Relaxed structures: NaCrP2S7

Biaxial strain was applied to NaCrP2S7 in the (001) plane. Positive strain is tensile. Indices refer to the conventional cell of the ordered crystal (C2). The atoms and the rest of the lattice relaxed, so that the only stress is the imposed one.

NaCrP2S7 (C2), -1.2% biaxial strain in the (001) plane, spin-polarized, relaxed in PBE (VASP):
{"group": "C2", "cell": {"a": 8.542, "b": 9.638, "c": 6.718, "beta": 103.04}, "sites": [["Cr", "2a", 0, 0.5111, 0], ["Na", "2b", 0, 0.8007, 0.5], ["P", "4c", 0.2068, 0.1629, 0.074], ["S", "2a", 0, 0.0325, 0], ["S", "4c", 0.1397, 0.5371, 0.7294], ["S", "4c", 0.1688, 0.3406, 0.2179], ["S", "4c", 0.1922, 0.6795, 0.1716]]}

NaCrP2S7 (C2), +1.2% biaxial strain in the (001) plane, spin-polarized, relaxed in PBE (VASP):
{"group": "C2", "cell": {"a": 8.749, "b": 9.872, "c": 6.645, "beta": 103.69}, "sites": [["Cr", "2a", 0, 0.5109, 0], ["Na", "2b", 0, 0.7962, 0.5], ["P", "4c", 0.2075, 0.1641, 0.0701], ["S", "2a", 0, 0.0405, 0], ["S", "4c", 0.1408, 0.5401, 0.7308], ["S", "4c", 0.1743, 0.3407, 0.2116], ["S", "4c", 0.1918, 0.6735, 0.177]]}

NaCrP2S7 (C2), +2.4% biaxial strain in the (001) plane, spin-polarized, relaxed in PBE (VASP):
{"group": "C2", "cell": {"a": 8.852, "b": 9.989, "c": 6.607, "beta": 104.02}, "sites": [["Cr", "2a", 0, 0.5108, 0], ["Na", "2b", 0, 0.795, 0.5], ["P", "4c", 0.2078, 0.1645, 0.0682], ["S", "2a", 0, 0.0441, 0], ["S", "4c", 0.1411, 0.5418, 0.7311], ["S", "4c", 0.1769, 0.3406, 0.2082], ["S", "4c", 0.1919, 0.6703, 0.1799]]}

NaCrP2S7 (C2), +2.4% biaxial strain in the (001) plane, other dimensions held, spin-polarized, relaxed in PBE (VASP):
{"group": "C2", "cell": {"a": 8.854, "b": 9.989, "c": 6.688, "beta": 103.67}, "sites": [["Cr", "2a", 0, 0.511, 0], ["Na", "2b", 0, 0.7905, 0.5], ["P", "4c", 0.2076, 0.165, 0.0679], ["S", "2a", 0, 0.0446, 0], ["S", "4c", 0.142, 0.5422, 0.734], ["S", "4c", 0.1765, 0.3412, 0.2058], ["S", "4c", 0.1908, 0.6708, 0.1768]]}
